Relaxed structures: TiWTe8

In TiWTe8, every Ti atom was replaced by Zr or Sn. Each began in the structure of TiWTe8, and the atoms and the lattice relaxed within its symmetry.

SnWTe8 (P422), unstable to distortion according to a learned potential, relaxed in PBEsol (VASP):
{"group": "P422", "cell": {"a": 6.448, "c": 7.817}, "sites": [["Sn", "1b", 0, 0, 0.5], ["Te", "8p", 0.1398, 0.3238, 0.212], ["W", "1a", 0, 0, 0]]}

SnWTe8 (P422), held on the lattice of TiWTe8, relaxed in PBEsol (VASP):
{"group": "P422", "cell": {"a": 6.429, "c": 6.761}, "sites": [["Sn", "1b", 0, 0, 0.5], ["Te", "8p", 0.1565, 0.341, 0.2215], ["W", "1a", 0, 0, 0]]}
